Relaxed structures: Ca8Pt5Au

In Ca8Pt5Au, one Ca atom in 16 (3-fold site) was replaced by Sc, Sr or Cd. All runs used one cell of 28 atoms, in which the atoms and the lattice relaxed.

Ca8Pt5Au (I-4), relaxed in HISS:
{"group": "I-4", "cell": {"a": 8.873, "c": 8.845}, "sites": [["Au", "2d", 0, 0.5, 0.75], ["Ca", "8g", 0.0695, 0.6843, 0.0634], ["Ca", "8g", 0.0709, 0.8259, 0.6944], ["Pt", "2a", 0, 0, 0], ["Pt", "8g", 0.1293, 0.7516, 0.3792]]}

Ca8Pt5Au (I-4), relaxed in HSE06:
{"group": "I-4", "cell": {"a": 8.854, "c": 8.827}, "sites": [["Au", "2d", 0, 0.5, 0.75], ["Ca", "8g", 0.0698, 0.684, 0.0632], ["Ca", "8g", 0.0711, 0.8262, 0.6947], ["Pt", "2a", 0, 0, 0], ["Pt", "8g", 0.1292, 0.7515, 0.3793]]}

Sc substituting for Ca (3-fold site) in Ca8Pt5Au (I-4), 1 in 16, relaxed in r2SCAN:
28
Lattice="-0.0023 0.0622 -8.7354 8.7557 0.0612 0.0024 -0.0614 -8.7528 0.0625" pbc="T T T"
Ca 8.137 -2.54 -8.188
Ca 0.554 -5.859 -8.121
Pt 6.433 -5.758 -7.715
Pt 2.164 -3.165 -7.642
Ca 4.978 -2.829 -7.02
Ca 3.67 -5.846 -6.915
Au 4.428 0.06 -6.788
Ca 1.579 -0.563 -6.052
Ca 7.149 -8.122 -5.984
Pt 1.041 -6.535 -5.364
Pt 7.606 -2.151 -5.405
Ca 7.107 -4.949 -4.933
Ca 1.568 -3.712 -4.869
Pt 4.357 -4.323 -4.302
Ca 3.701 -7.095 -3.754
Ca 4.958 -1.546 -3.807
Pt 2.143 -1.105 -3.302
Pt 6.477 -7.578 -3.106
Ca 8.093 -1.412 -2.655
Ca 0.545 -7.186 -2.609
Au 0.032 -4.31 -2.164
Ca 5.965 -4.882 -1.657
Ca 2.873 -3.749 -1.643
Pt 5.504 -1.943 -0.974
Pt 3.536 -6.571 -0.947
Ca 2.707 -0.548 -0.567
Sc 5.9 -8.067 -0.548
Pt 8.488 -8.559 0.013

Sc substituting for Ca (3-fold site) in Ca8Pt5Au (I-4), 1 in 16, relaxed in PBEsol:
28
Lattice="-0.001 0.0631 -8.6509 8.6673 0.0622 0.001 -0.0623 -8.6676 0.0634" pbc="T T T"
Ca 8.049 -2.508 -8.114
Ca 0.565 -5.777 -8.046
Pt 6.37 -5.72 -7.643
Pt 2.147 -3.13 -7.576
Ca 4.938 -2.826 -6.939
Ca 3.628 -5.793 -6.823
Au 4.397 0.048 -6.77
Ca 1.565 -0.56 -6.012
Ca 7.08 -8.045 -5.92
Pt 1.026 -6.474 -5.306
Pt 7.539 -2.136 -5.345
Ca 7.046 -4.911 -4.877
Ca 1.55 -3.669 -4.822
Pt 4.319 -4.286 -4.254
Ca 4.913 -1.524 -3.78
Ca 3.646 -7.038 -3.715
Pt 2.116 -1.094 -3.281
Pt 6.403 -7.488 -3.077
Ca 0.538 -7.112 -2.569
Ca 8.002 -1.383 -2.62
Au 0.037 -4.255 -2.151
Ca 5.909 -4.828 -1.644
Ca 2.855 -3.704 -1.639
Pt 5.426 -1.922 -0.956
Pt 3.508 -6.501 -0.923
Ca 2.666 -0.546 -0.568
Sc 5.825 -7.988 -0.54
Pt 8.391 -8.453 0.027

Sc substituting for Ca (3-fold site) in Ca8Pt5Au (I-4), 1 in 16, relaxed in HSE06 (doubtful: this method may have relaxed the cell to another structure than the given one):
28
Lattice="0.181 -0.0714 -8.7994 8.8918 -0.1021 -0.1816 0.1003 -8.851 -0.0703" pbc="T T T"
Ca 8.391 -2.816 -8.38
Ca 0.506 -6.051 -8.188
Pt 6.489 -6.359 -8.006
Pt 2.309 -3.34 -7.853
Au 4.826 -8.644 -7.255
Ca 5.13 -2.826 -7.179
Ca 3.719 -5.889 -7.04
Ca 7.641 -8.552 -6.274
Ca 1.891 -0.577 -6.277
Pt 7.75 -2.495 -5.591
Pt 1.256 -6.699 -5.472
Ca 7.291 -5.312 -5.265
Ca 1.694 -3.79 -4.98
Pt 4.573 -4.452 -4.492
Ca 3.996 -7.255 -3.858
Ca 5.105 -1.657 -3.943
Pt 2.259 -1.105 -3.497
Pt 6.848 -7.868 -3.443
Ca 8.368 -1.64 -2.895
Ca 0.789 -7.254 -2.688
Au 0.233 -4.355 -2.12
Ca 6.281 -5.112 -1.909
Ca 3.136 -4.033 -1.713
Pt 5.679 -2.191 -1.153
Sc 6.375 -8.45 -0.912
Pt 4.086 -6.852 -0.934
Ca 2.854 -0.71 -0.755
Pt 8.959 -8.874 -0.317

Sr substituting for Ca (3-fold site) in Ca8Pt5Au (I-4), 1 in 16, relaxed in r2SCAN:
28
Lattice="0.0076 -0.0203 -8.7939 8.816 -0.0156 -0.0076 0.0156 -8.8145 -0.0204" pbc="T T T"
Pt 0.078 -0.032 -8.775
Ca 0.629 -6.038 -8.252
Ca 8.215 -2.827 -8.261
Pt 6.619 -5.485 -7.741
Pt 2.227 -3.302 -7.743
Ca 3.794 -5.957 -7.101
Ca 5.038 -2.884 -7.084
Au 4.425 -8.831 -6.535
Ca 7.326 -8.198 -6.117
Ca 1.541 -0.646 -6.112
Pt 1.163 -6.639 -5.48
Pt 7.685 -2.207 -5.489
Ca 7.209 -5.035 -4.964
Ca 1.634 -3.808 -4.963
Pt 4.418 -4.425 -4.419
Ca 3.798 -7.204 -3.86
Ca 5.04 -1.645 -3.855
Pt 6.647 -7.678 -3.411
Pt 2.215 -1.141 -3.34
Ca 0.643 -7.292 -2.708
Ca 8.223 -1.581 -2.724
Au 8.814 -4.447 -2.21
Ca 5.936 -5.046 -1.749
Ca 2.869 -3.793 -1.729
Pt 3.213 -6.605 -1.083
Pt 5.533 -2.302 -1.088
Sr 6.039 -8.219 -0.556
Ca 2.782 -0.649 -0.552

Sr substituting for Ca (3-fold site) in Ca8Pt5Au (I-4), 1 in 16, relaxed in PBEsol:
28
Lattice="0.0057 -0.02 -8.7043 8.7245 -0.0128 -0.0058 0.0128 -8.7232 -0.0201" pbc="T T T"
Pt 0.08 -0.03 -8.69
Ca 0.624 -5.965 -8.173
Ca 8.118 -2.799 -8.181
Pt 6.545 -5.421 -7.67
Pt 2.202 -3.268 -7.666
Ca 3.749 -5.888 -7.019
Ca 4.988 -2.854 -6.998
Au 4.378 -8.735 -6.463
Ca 7.253 -8.104 -6.073
Ca 1.521 -0.643 -6.058
Pt 1.144 -6.568 -5.419
Pt 7.604 -2.18 -5.427
Ca 7.14 -4.988 -4.911
Ca 1.604 -3.759 -4.905
Pt 4.368 -4.377 -4.373
Ca 3.745 -7.136 -3.823
Ca 4.996 -1.617 -3.815
Pt 6.572 -7.604 -3.384
Pt 2.19 -1.127 -3.307
Ca 0.635 -7.222 -2.668
Ca 8.13 -1.555 -2.682
Au 8.717 -4.398 -2.184
Ca 5.865 -5.005 -1.744
Ca 2.841 -3.751 -1.721
Pt 3.176 -6.538 -1.066
Pt 5.477 -2.282 -1.069
Sr 5.971 -8.129 -0.549
Ca 2.77 -0.651 -0.538

Sr substituting for Ca (3-fold site) in Ca8Pt5Au (I-4), 1 in 16, relaxed in HSE06:
28
Lattice="0.0066 -0.0212 -8.859 8.8877 -0.017 -0.0067 0.017 -8.8856 -0.0213" pbc="T T T"
Pt 0.074 -0.034 -8.841
Ca 0.631 -6.093 -8.309
Ca 8.283 -2.85 -8.316
Pt 6.672 -5.536 -7.801
Pt 2.247 -3.325 -7.804
Ca 3.827 -6.005 -7.156
Ca 5.078 -2.909 -7.138
Au 4.463 -8.902 -6.584
Ca 7.388 -8.265 -6.158
Ca 1.551 -0.65 -6.158
Pt 1.176 -6.694 -5.518
Pt 7.744 -2.224 -5.527
Ca 7.262 -5.074 -5.005
Ca 1.65 -3.842 -5.007
Pt 4.452 -4.461 -4.452
Ca 3.833 -7.26 -3.882
Ca 5.079 -1.662 -3.877
Pt 6.703 -7.737 -3.433
Pt 2.231 -1.155 -3.368
Ca 0.65 -7.354 -2.728
Ca 8.291 -1.595 -2.744
Au 8.885 -4.487 -2.226
Ca 5.982 -5.085 -1.759
Ca 2.894 -3.826 -1.742
Pt 3.239 -6.658 -1.089
Pt 5.581 -2.319 -1.093
Sr 6.096 -8.291 -0.567
Ca 2.8 -0.652 -0.563

Cd substituting for Ca (3-fold site) in Ca8Pt5Au (I-4), 1 in 16, relaxed in r2SCAN:
28
Lattice="0.0078 0.0179 -8.7136 8.7331 0.0107 -0.0078 -0.0107 -8.7371 0.018" pbc="T T T"
Ca 0.655 -5.944 -8.183
Ca 8.139 -2.726 -8.158
Pt 6.57 -5.536 -7.669
Pt 2.226 -3.213 -7.639
Ca 3.778 -5.922 -7.019
Ca 5.035 -2.895 -7.025
Au 4.35 -0.054 -6.554
Ca 7.15 -8.114 -6.125
Ca 1.502 -0.607 -6.062
Pt 1.126 -6.549 -5.418
Pt 7.617 -2.158 -5.38
Ca 7.142 -4.994 -4.903
Ca 1.612 -3.747 -4.891
Pt 4.37 -4.397 -4.346
Ca 3.752 -7.167 -3.824
Ca 4.954 -1.614 -3.81
Pt 2.133 -1.126 -3.286
Pt 6.546 -7.607 -3.247
Ca 0.616 -7.176 -2.648
Ca 8.049 -1.433 -2.607
Au 0.005 -4.303 -2.184
Ca 5.903 -5.03 -1.668
Ca 2.873 -3.724 -1.678
Pt 3.269 -6.519 -1.072
Pt 5.508 -2.086 -1.024
Cd 5.893 -8.044 -0.514
Ca 2.815 -0.556 -0.541
Pt 8.628 -8.686 -0.016

Cd substituting for Ca (3-fold site) in Ca8Pt5Au (I-4), 1 in 16, relaxed in PBEsol:
28
Lattice="0.0084 0.0184 -8.6257 8.6446 0.0118 -0.0084 -0.0118 -8.6491 0.0184" pbc="T T T"
Ca 0.664 -5.872 -8.105
Ca 8.055 -2.699 -8.081
Pt 6.513 -5.494 -7.592
Pt 2.21 -3.18 -7.571
Ca 3.74 -5.863 -6.937
Ca 4.994 -2.88 -6.944
Au 4.311 -0.064 -6.529
Ca 7.078 -8.032 -6.051
Ca 1.482 -0.603 -6.018
Pt 1.113 -6.485 -5.36
Pt 7.548 -2.142 -5.318
Ca 7.084 -4.953 -4.843
Ca 1.595 -3.703 -4.842
Pt 4.333 -4.358 -4.3
Ca 3.706 -7.108 -3.795
Ca 4.908 -1.591 -3.781
Pt 2.104 -1.119 -3.267
Pt 6.471 -7.533 -3.192
Ca 0.612 -7.107 -2.613
Ca 7.957 -1.412 -2.57
Au 0.022 -4.252 -2.164
Ca 5.854 -4.967 -1.655
Ca 2.863 -3.681 -1.674
Pt 3.26 -6.457 -1.059
Pt 5.449 -2.042 -1.001
Cd 5.785 -7.938 -0.482
Ca 2.761 -0.558 -0.543
Pt 8.5 -8.58 -0.021

Cd substituting for Ca (3-fold site) in Ca8Pt5Au (I-4), 1 in 16, relaxed in HISS:
28
Lattice="0.0032 0.0271 -8.7882 8.8175 0.0224 -0.0032 -0.0224 -8.8235 0.0271" pbc="T T T"
Ca 0.652 -5.986 -8.231
Ca 8.22 -2.706 -8.217
Pt 6.619 -5.613 -7.74
Pt 2.242 -3.226 -7.699
Ca 3.809 -5.982 -7.063
Ca 5.078 -2.93 -7.086
Au 4.39 -0.062 -6.635
Ca 7.195 -8.19 -6.168
Ca 1.513 -0.599 -6.104
Pt 1.13 -6.609 -5.449
Pt 7.684 -2.168 -5.412
Ca 7.203 -5.03 -4.955
Ca 1.633 -3.782 -4.935
Pt 4.411 -4.441 -4.372
Ca 3.781 -7.232 -3.835
Ca 4.986 -1.636 -3.83
Pt 6.598 -7.663 -3.263
Pt 2.138 -1.14 -3.312
Ca 0.604 -7.229 -2.659
Ca 8.111 -1.412 -2.623
Au 0.004 -4.317 -2.206
Ca 5.967 -5.065 -1.672
Ca 2.901 -3.768 -1.676
Pt 3.317 -6.585 -1.06
Pt 5.562 -2.084 -1.017
Ca 2.823 -0.551 -0.554
Cd 5.929 -8.111 -0.524
Pt 8.675 -8.735 -0.011

Cd substituting for Ca (3-fold site) in Ca8Pt5Au (I-4), 1 in 16, relaxed in HSE06:
28
Lattice="0.0027 0.0259 -8.7766 8.804 0.0125 -0.0027 -0.0125 -8.8081 0.026" pbc="T T T"
Ca 0.653 -5.98 -8.226
Ca 8.203 -2.729 -8.204
Pt 6.615 -5.587 -7.724
Pt 2.24 -3.226 -7.692
Ca 3.805 -5.971 -7.061
Ca 5.069 -2.922 -7.069
Au 4.384 -0.057 -6.602
Ca 7.204 -8.179 -6.164
Ca 1.511 -0.607 -6.102
Pt 1.132 -6.602 -5.446
Pt 7.675 -2.171 -5.404
Ca 7.192 -5.03 -4.94
Ca 1.627 -3.777 -4.929
Pt 4.403 -4.431 -4.368
Ca 3.778 -7.22 -3.836
Ca 4.988 -1.629 -3.824
Pt 6.594 -7.662 -3.269
Pt 2.142 -1.132 -3.309
Ca 0.611 -7.227 -2.659
Ca 8.108 -1.431 -2.616
Au -0.001 -4.325 -2.198
Ca 5.944 -5.071 -1.671
Ca 2.893 -3.749 -1.683
Pt 3.282 -6.56 -1.069
Pt 5.556 -2.099 -1.018
Cd 5.961 -8.114 -0.522
Ca 2.844 -0.549 -0.55
Pt 8.706 -8.751 -0.002
